Relaxed structures: Sr2Fe2CP2

In Sr2Fe2CP2, every Fe atom was replaced by Mn, Co or Ru. Each began in the structure of Sr2Fe2CP2, and the atoms and the lattice relaxed within its symmetry.

Sr2Fe2CP2 (C2/m), relaxed in PBEsol (GPAW):
{"group": "C2/m", "cell": {"a": 10.7, "b": 3.834, "c": 6.982, "beta": 124.07}, "sites": [["C", "2a", 0, 0, 0], ["Fe", "4i", 0.1867, 0, 0.0676], ["P", "4i", 0.1974, 0, 0.7608], ["Sr", "4i", 0.0587, 0.5, 0.3158]]}

Sr2Mn2CP2 (C2/m), relaxed in PBEsol (GPAW):
{"group": "C2/m", "cell": {"a": 10.751, "b": 3.847, "c": 7.056, "beta": 123.92}, "sites": [["C", "2a", 0, 0, 0], ["Mn", "4i", 0.1878, 0, 0.0683], ["P", "4i", 0.1975, 0, 0.7615], ["Sr", "4i", 0.0603, 0.5, 0.317]]}

Sr2Co2CP2 (C2/m), relaxed in PBEsol (GPAW):
{"group": "C2/m", "cell": {"a": 10.744, "b": 3.842, "c": 6.967, "beta": 124.72}, "sites": [["C", "2a", 0, 0, 0], ["Co", "4i", 0.1839, 0, 0.0661], ["P", "4i", 0.1961, 0, 0.7574], ["Sr", "4i", 0.0602, 0.5, 0.3198]]}

Sr2Ru2CP2 (C2/m), relaxed in PBEsol (GPAW):
{"group": "C2/m", "cell": {"a": 11.136, "b": 3.97, "c": 7.075, "beta": 124.16}, "sites": [["C", "2a", 0, 0, 0], ["P", "4i", 0.1899, 0, 0.7419], ["Ru", "4i", 0.189, 0, 0.0719], ["Sr", "4i", 0.0626, 0.5, 0.3185]]}

Sr2Ru2CP2 (C2/m), held on the lattice of Sr2Fe2CP2, relaxed in r2SCAN (VASP):
{"group": "C2/m", "cell": {"a": 10.756, "b": 3.848, "c": 7.05, "beta": 123.61}, "sites": [["C", "2a", 0, 0, 0], ["P", "4i", 0.1845, 0, 0.7359], ["Ru", "4i", 0.1926, 0, 0.075], ["Sr", "4i", 0.065, 0.5, 0.3241]]}

Sr2Ru2CP2 (C2/m), held on the lattice of Sr2Fe2CP2, relaxed in PBEsol (GPAW):
{"group": "C2/m", "cell": {"a": 10.7, "b": 3.834, "c": 6.982, "beta": 124.07}, "sites": [["C", "2a", 0, 0, 0], ["P", "4i", 0.1812, 0, 0.7306], ["Ru", "4i", 0.194, 0, 0.0764], ["Sr", "4i", 0.0654, 0.5, 0.3223]]}
